Relaxed structures: SrPtCuZn

One point defect at a time was put into SrPtCuZn: Zn-on-Pt antisite; Sr interstitial. The perfect cell has 32 atoms. Its lattice was held, and the atoms relaxed.

A neutral Zn-on-Pt antisite in SrPtCuZn (R3m), 32-atom cell, relaxed in r2SCAN:
{"group": "R3m", "cell": {"a": 8.676, "c": 31.574}, "sites": [["Cu", "3a", 0, 0, 0.0948], ["Cu", "3a", 0, 0, 0.5945], ["Cu", "9b", 0.0003, 0.5001, 0.0941], ["Cu", "9b", 0.0063, 0.5032, 0.5923], ["Pt", "3a", 0, 0, 0.4025], ["Pt", "9b", 0.0004, 0.5002, 0.4021], ["Pt", "9b", 0.0004, 0.5002, 0.9033], ["Sr", "3a", 0, 0, 0.002], ["Sr", "3a", 0, 0, 0.5004], ["Sr", "9b", 0.1669, 0.3338, 0.3336], ["Sr", "9b", 0.171, 0.342, 0.8316], ["Zn", "3a", 0, 0, 0.2443], ["Zn", "3a", 0, 0, 0.7479], ["Zn", "3a", 0, 0, 0.9025], ["Zn", "9b", 0.1667, 0.3334, 0.582], ["Zn", "9b", 0.1667, 0.3334, 0.0798]]}

A neutral Zn-on-Pt antisite in SrPtCuZn (R3m), 32-atom cell, relaxed in PBEsol:
{"group": "R3m", "cell": {"a": 8.628, "c": 31.173}, "sites": [["Cu", "3a", 0, 0, 0.0948], ["Cu", "3a", 0, 0, 0.5949], ["Cu", "9b", 0.0002, 0.5001, 0.0944], ["Cu", "9b", 0.0056, 0.5028, 0.5927], ["Pt", "3a", 0, 0, 0.4023], ["Pt", "9b", 0.0004, 0.5002, 0.4017], ["Pt", "9b", 0.1667, 0.3333, 0.2362], ["Sr", "3a", 0, 0, 0.0016], ["Sr", "3a", 0, 0, 0.5004], ["Sr", "9b", 0.1668, 0.3336, 0.3336], ["Sr", "9b", 0.1712, 0.3423, 0.8316], ["Zn", "3a", 0, 0, 0.2443], ["Zn", "3a", 0, 0, 0.7483], ["Zn", "3a", 0, 0, 0.9018], ["Zn", "9b", 0, 0.5, 0.7467], ["Zn", "9b", 0.1668, 0.3337, 0.5822]]}

A neutral Sr interstitial in SrPtCuZn (R3m), 32-atom cell, relaxed in r2SCAN:
{"group": "R3m", "cell": {"a": 8.676, "c": 31.574}, "sites": [["Cu", "3a", 0, 0, 0.0972], ["Cu", "3a", 0, 0, 0.5963], ["Cu", "9b", 0.0063, 0.5032, 0.0969], ["Cu", "9b", 0.0095, 0.5048, 0.5939], ["Pt", "3a", 0, 0, 0.3993], ["Pt", "3a", 0, 0, 0.9016], ["Pt", "9b", 0.0009, 0.5004, 0.4043], ["Pt", "9b", 0.007, 0.5035, 0.9061], ["Sr", "3a", 0, 0, 0.0011], ["Sr", "3a", 0, 0, 0.3028], ["Sr", "3a", 0, 0, 0.5008], ["Sr", "9b", 0.0169, 0.5084, 0.4995], ["Sr", "9b", 0.192, 0.3839, 0.339], ["Zn", "3a", 0, 0, 0.2141], ["Zn", "3a", 0, 0, 0.7546], ["Zn", "9b", 0.0029, 0.5014, 0.2487], ["Zn", "9b", 0.1673, 0.3346, 0.0789]]}

A neutral Sr interstitial in SrPtCuZn (R3m), 32-atom cell, relaxed in PBEsol:
{"group": "R3m", "cell": {"a": 8.628, "c": 31.173}, "sites": [["Cu", "3a", 0, 0, 0.0961], ["Cu", "3a", 0, 0, 0.5983], ["Cu", "9b", 0.0062, 0.5031, 0.597], ["Cu", "9b", 0.0091, 0.5045, 0.0943], ["Pt", "3a", 0, 0, 0.4016], ["Pt", "3a", 0, 0, 0.8994], ["Pt", "9b", 0.0009, 0.5004, 0.9042], ["Pt", "9b", 0.0076, 0.5038, 0.4058], ["Sr", "3a", 0, 0, 0.0007], ["Sr", "3a", 0, 0, 0.5015], ["Sr", "3a", 0, 0, 0.8026], ["Sr", "9b", 0.0184, 0.5092, 0.9996], ["Sr", "9b", 0.1922, 0.3844, 0.8387], ["Zn", "3a", 0, 0, 0.2547], ["Zn", "3a", 0, 0, 0.713], ["Zn", "9b", 0.0027, 0.5014, 0.7489], ["Zn", "9b", 0.1671, 0.3342, 0.5792]]}
